Relaxed structures: V2AlC

In V2AlC, every V atom was replaced by Ti, Zr or Nb. Each began in the structure of V2AlC, and the atoms and the lattice relaxed within its symmetry.

V2AlC (P63/mmc), relaxed in PBE (Quantum ESPRESSO):
{"group": "P6_3/mmc", "cell": {"a": 2.906, "c": 13.13}, "sites": [["Al", "2c", "1/3", "2/3", 0.25], ["C", "2a", 0, 0, 0], ["V", "4f", "1/3", "2/3", 0.585]]}

V2AlC (P63/mmc), relaxed in BLYP (VASP):
{"group": "P6_3/mmc", "cell": {"a": 2.956, "c": 13.185}, "sites": [["Al", "2c", "1/3", "2/3", 0.25], ["C", "2a", 0, 0, 0], ["V", "4f", "1/3", "2/3", 0.5852]]}

V2AlC (P63/mmc), relaxed in r2SCAN (GPAW):
{"group": "P6_3/mmc", "cell": {"a": 2.893, "c": 13.138}, "sites": [["Al", "2c", "1/3", "2/3", 0.25], ["C", "2a", 0, 0, 0], ["V", "4f", "1/3", "2/3", 0.5857]]}

Ti2AlC (P63/mmc), relaxed in PBE (Quantum ESPRESSO):
{"group": "P6_3/mmc", "cell": {"a": 3.066, "c": 13.732}, "sites": [["Al", "2c", "1/3", "2/3", 0.25], ["C", "2a", 0, 0, 0], ["Ti", "4f", "1/3", "2/3", 0.5834]]}

Ti2AlC (P63/mmc), relaxed in BLYP (VASP):
{"group": "P6_3/mmc", "cell": {"a": 3.11, "c": 13.809}, "sites": [["Al", "2c", "1/3", "2/3", 0.25], ["C", "2a", 0, 0, 0], ["Ti", "4f", "1/3", "2/3", 0.5834]]}

Zr2AlC (P63/mmc), relaxed in PBE (Quantum ESPRESSO):
{"group": "P6_3/mmc", "cell": {"a": 3.319, "c": 14.607}, "sites": [["Al", "2c", "1/3", "2/3", 0.25], ["C", "2a", 0, 0, 0], ["Zr", "4f", "1/3", "2/3", 0.5864]]}

Zr2AlC (P63/mmc), relaxed in BLYP (VASP):
{"group": "P6_3/mmc", "cell": {"a": 3.372, "c": 14.686}, "sites": [["Al", "2c", "1/3", "2/3", 0.25], ["C", "2a", 0, 0, 0], ["Zr", "4f", "1/3", "2/3", 0.5866]]}

Nb2AlC (P63/mmc), relaxed in PBE (Quantum ESPRESSO):
{"group": "P6_3/mmc", "cell": {"a": 3.116, "c": 13.931}, "sites": [["Al", "2c", "1/3", "2/3", 0.25], ["C", "2a", 0, 0, 0], ["Nb", "4f", "1/3", "2/3", 0.589]]}

Nb2AlC (P63/mmc), relaxed in BLYP (VASP):
{"group": "P6_3/mmc", "cell": {"a": 3.183, "c": 13.984}, "sites": [["Al", "2c", "1/3", "2/3", 0.25], ["C", "2a", 0, 0, 0], ["Nb", "4f", "1/3", "2/3", 0.5899]]}

Nb2AlC (P63/mmc), relaxed in PBEsol (CP2K):
{"group": "P6_3/mmc", "cell": {"a": 3.095, "c": 13.879}, "sites": [["Al", "2c", "1/3", "2/3", 0.25], ["C", "2a", 0, 0, 0], ["Nb", "4f", "1/3", "2/3", 0.5887]]}

Ti2AlC (P63/mmc), held on the lattice of V2AlC, relaxed in PBE (Quantum ESPRESSO):
{"group": "P6_3/mmc", "cell": {"a": 2.906, "c": 13.13}, "sites": [["Al", "2c", "1/3", "2/3", 0.25], ["C", "2a", 0, 0, 0], ["Ti", "4f", "1/3", "2/3", 0.5876]]}

Ti2AlC (P63/mmc), held on the lattice of V2AlC, relaxed in BLYP (VASP):
{"group": "P6_3/mmc", "cell": {"a": 2.956, "c": 13.185}, "sites": [["Al", "2c", "1/3", "2/3", 0.25], ["C", "2a", 0, 0, 0], ["Ti", "4f", "1/3", "2/3", 0.5877]]}

Ti2AlC (P63/mmc), held on the lattice of V2AlC, relaxed in PBEsol (CP2K):
{"group": "P6_3/mmc", "cell": {"a": 2.884, "c": 13.042}, "sites": [["Al", "2c", "1/3", "2/3", 0.25], ["C", "2a", 0, 0, 0], ["Ti", "4f", "1/3", "2/3", 0.5876]]}
